Relaxed structures: AgBP2S6

Biaxial strain was applied to a sheet of AgBP2S6 in its plane. Positive strain is tensile. Only the atoms relaxed in the strained cells.

A sheet of AgBP2S6, relaxed in PBE:
10
Lattice="6.7041 0.1057 0 -2.3737 5.0132 0 0 0 16.5707" pbc="T T F"
S 3.279 3.545 6.499
S -0.48 1.784 6.661
S -0.11 4.549 7.129
P -2.274 4.887 7.202
Ag 3.471 1.643 8.285
B -0.206 2.971 8.285
P -0.034 0.157 9.368
S 1.075 2.046 9.442
S -1.298 3.511 9.91
S 4.82 0.29 10.072

A sheet of AgBP2S6, -1.5% biaxial strain in its plane, relaxed in PBE:
10
Lattice="6.6037 0.104 0 -2.3382 4.9383 0 0 0 16.5707" pbc="T T F"
S 3.186 3.476 6.483
S -0.456 1.776 6.65
S -0.1 4.499 7.119
P -2.255 4.804 7.2
Ag 3.447 1.632 8.285
B -0.185 2.935 8.285
P -0.051 0.149 9.371
S 1.079 2.01 9.452
S -1.253 3.46 9.921
S 4.708 0.261 10.087

A sheet of AgBP2S6, -0.75% biaxial strain in its plane, relaxed in PBE:
10
Lattice="6.654 0.1048 0 -2.356 4.9759 0 0 0 16.5707" pbc="T T F"
S 3.233 3.511 6.491
S -0.468 1.78 6.655
S -0.105 4.524 7.124
P -2.264 4.846 7.201
Ag 3.458 1.637 8.285
B -0.196 2.953 8.285
P -0.042 0.154 9.37
S 1.077 2.028 9.447
S -1.276 3.486 9.915
S 4.764 0.276 10.079

A sheet of AgBP2S6, +0.75% biaxial strain in its plane, relaxed in PBE:
10
Lattice="6.7546 0.1064 0 -2.3916 5.0511 0 0 0 16.5707" pbc="T T F"
S 3.328 3.581 6.504
S -0.496 1.788 6.667
S -0.114 4.574 7.135
P -2.282 4.93 7.203
Ag 3.482 1.649 8.285
B -0.217 2.989 8.285
P -0.024 0.162 9.367
S 1.075 2.064 9.436
S -1.323 3.534 9.903
S 4.879 0.305 10.066

A sheet of AgBP2S6, +1.5% biaxial strain in its plane, relaxed in PBE:
10
Lattice="6.8049 0.1072 0 -2.4094 5.0887 0 0 0 16.5707" pbc="T T F"
S 3.376 3.617 6.508
S -0.513 1.792 6.674
S -0.119 4.6 7.141
P -2.292 4.972 7.204
Ag 3.496 1.655 8.285
B -0.228 3.007 8.285
P -0.016 0.165 9.366
S 1.074 2.082 9.429
S -1.348 3.556 9.896
S 4.937 0.319 10.063
